Relaxed structures from a DFT study of InGaZnO4 (R3m) with Ta on 11.1% of the Ga sites (1.4×10²¹ cm⁻³); crystal with Ga and Zn in separate layers, periodic array of neutral dopants, at the undoped r2SCAN lattice

They can include metastable forms, forms that only their symmetry keeps from distorting, and reference structures, such as a clean host or a free molecule. Many lattices were held, and may come from another functional.

A doped cell (8 Ga, 9 In, 36 O, 1 Ta and 9 Zn atoms), relaxed in r2SCAN on the undoped crystal's lattice:
63
Lattice="-4.966 8.6013 0 9.932 0 0 4.966 -0.9557 -8.5883" pbc="T T T"
Zn 8.277 -0.946 -8.585
Zn 13.243 1.901 -8.583
Zn 4.972 4.774 -8.585
Zn 11.581 4.774 -8.585
O 8.277 6.685 -8.061
O 4.973 0.936 -8.004
O 11.58 0.936 -8.004
O 8.277 0.962 -8.034
O 3.311 3.821 -8.046
O 6.646 3.832 -8.016
O 9.907 3.832 -8.015
O 1.633 6.702 -8.017
O 4.989 6.702 -8.017
Ga 8.277 0.961 -6.069
O 3.311 1.918 -6.095
O 6.627 1.91 -6.075
O 9.926 1.91 -6.074
Ga 3.311 3.819 -6.066
Ga 6.578 3.788 -6.056
Ga 9.975 3.787 -6.056
O 1.661 4.772 -6.095
O 4.96 4.772 -6.095
O 8.277 4.798 -6.077
Ga 1.707 6.665 -6.061
Ga 4.914 6.665 -6.061
Ta 8.277 6.687 -6.071
O -0.02 7.635 -6.075
O 6.642 7.635 -6.076
O 3.311 7.652 -6.084
Ga 4.974 1.017 -6.048
Ga 11.58 1.017 -6.048
O 1.663 0.922 -4.118
O 4.958 0.923 -4.118
O 8.277 0.96 -4.127
O -0.036 3.848 -4.121
O 3.311 3.817 -4.119
O 6.658 3.848 -4.121
O -1.655 6.683 -4.105
O 1.617 6.701 -4.134
O 5.004 6.701 -4.134
In 6.625 1.916 -3.056
In 9.929 1.916 -3.056
In 1.649 4.774 -3.056
In 4.972 4.773 -3.056
In 3.31 7.648 -3.09
In 3.311 1.912 -3.023
In 0.022 7.657 -2.96
In 6.599 7.657 -2.96
In 8.277 4.744 -2.92
O 3.31 -0.013 -1.961
O 6.652 0.006 -1.996
O 9.901 0.006 -1.995
O 8.277 2.827 -1.952
O 1.641 2.866 -1.985
O 4.98 2.866 -1.985
O 0.007 5.741 -1.963
O 6.614 5.741 -1.963
O 3.311 5.752 -2.029
Zn 0.052 0.044 -0.083
Zn 6.569 0.044 -0.083
Zn 3.311 5.66 -0.113
Zn 1.657 2.867 -0.025
Zn 4.964 2.867 -0.025
